Relaxed structures: MgZn4O5

One point defect at a time was put into MgZn4O5: O vacancy (site 1 of 5); Zn vacancy (site 3 of 4). The perfect cell has 30 atoms. Its lattice was held, and the atoms relaxed.

MgZn4O5 (Cm), relaxed in r2SCAN (VASP):
{"group": "Cm", "cell": {"a": 10.694, "b": 3.231, "c": 7.893, "beta": 119.66}, "sites": [["Mg", "2a", 0.0994, 0.5, 0.3983], ["O", "2a", 0.0019, 0, 0.2528], ["O", "2a", 0.1001, 0.5, 0.6475], ["O", "2a", 0.2, 0, 0.0504], ["O", "2a", 0.2987, 0.5, 0.4498], ["O", "2a", 0.3998, 0, 0.8501], ["Zn", "2a", 0.1988, 0, 0.7997], ["Zn", "2a", 0.3013, 0.5, 0.2007], ["Zn", "2a", 0.4007, 0, 0.6001], ["Zn", "2a", 0.4992, 0.5, 0.0006]]}

A neutral O vacancy (site 1 of 5) in MgZn4O5 (Cm), 30-atom cell, relaxed in r2SCAN (VASP):
29
Lattice="5.3471 -4.8469 -0.0068 5.3471 4.8469 -0.0068 -3.8975 0 6.8633" pbc="T T T"
Zn 5.327 1.616 0.017
Zn 5.419 -4.678 0.091
Zn 5.419 -1.784 0.091
O 5.831 -0.044 1.005
O 5.831 3.275 1.005
Zn 7.791 -0.011 1.348
Zn 2.214 1.616 1.346
Zn 2.444 -1.605 1.355
O 2.955 -3.231 2.387
O 2.857 0.033 2.406
O 2.857 3.198 2.406
Zn 4.95 -3.231 2.56
Zn 4.817 0.005 2.717
Zn 4.817 3.227 2.717
O 5.34 -1.641 3.728
O -0.007 0.026 3.735
O 5.373 1.616 3.744
Mg 1.973 -3.231 4.11
Mg 1.924 -0.006 4.152
Mg 1.924 3.237 4.152
O 2.416 -4.834 5.165
O 2.416 -1.628 5.165
O 2.414 1.616 5.151
Zn 4.381 -1.615 5.476
Zn -0.966 -0.001 5.482
Zn 4.373 1.616 5.469
O -0.431 -1.625 6.517
O 4.916 0.009 6.511
O -0.539 1.616 6.563

A neutral O vacancy (site 1 of 5) in MgZn4O5 (Cm), 30-atom cell, relaxed in PBEsol (Quantum ESPRESSO):
29
Lattice="5.3379 -4.8436 -0.0078 5.3379 4.8436 -0.0078 -3.8921 0 6.8516" pbc="T T T"
Zn 5.322 1.615 0.024
Zn 5.416 -4.669 0.098
Zn 5.416 -1.789 0.098
O 5.821 -0.046 1.005
O 5.821 3.275 1.005
Zn 2.442 -1.604 1.346
Zn 7.78 -0.01 1.338
Zn 2.206 1.615 1.341
O 2.953 -3.229 2.37
O 2.848 0.034 2.392
O 2.848 3.196 2.392
Zn 4.943 -3.229 2.541
Zn 4.803 0.004 2.708
Zn 4.803 3.225 2.708
O 5.317 -1.643 3.715
O -0.021 0.028 3.723
O 5.352 1.615 3.733
Mg 1.97 -3.229 4.102
Mg 1.917 -0.007 4.147
Mg 1.917 3.236 4.147
O 2.415 -1.629 5.17
O -2.923 0.014 5.177
O 2.412 1.615 5.152
Zn 4.375 -1.616 5.468
Zn -0.963 0.001 5.476
Zn 4.366 1.615 5.461
O -0.424 -1.624 6.503
O 4.914 0.009 6.495
O -0.535 1.615 6.553

A neutral Zn vacancy (site 3 of 4) in MgZn4O5 (Cm), 30-atom cell, spin-polarized, relaxed in r2SCAN (VASP):
29
Lattice="5.3471 -4.8469 -0.0068 5.3471 4.8469 -0.0068 -3.8975 0 6.8633" pbc="T T T"
Zn 5.347 -1.609 -0.001
Zn 5.347 1.609 -0.001
O 5.916 0 0.866
O 5.822 -3.232 1.004
O 5.822 3.232 1.004
Zn 2.441 -1.608 1.386
Zn 7.768 0 1.352
Zn 2.441 1.608 1.386
O 2.909 -3.242 2.39
O 2.681 0 2.375
O 2.909 3.242 2.39
Zn 4.848 -3.221 2.723
Zn 4.848 3.221 2.723
O -0.02 0 3.779
O 5.401 -1.804 3.867
O 5.401 1.804 3.867
Mg 1.959 -3.237 4.113
Mg 1.959 3.237 4.113
Mg 1.941 0 4.157
O 2.434 -1.625 5.142
O 7.776 0 5.115
O 2.434 1.625 5.142
Zn 4.37 -1.609 5.46
Zn -0.984 0 5.503
Zn 4.37 1.609 5.46
O -0.5 -1.618 6.53
O 4.869 0 6.503
O -0.5 1.618 6.53
Zn -3.878 0 6.847
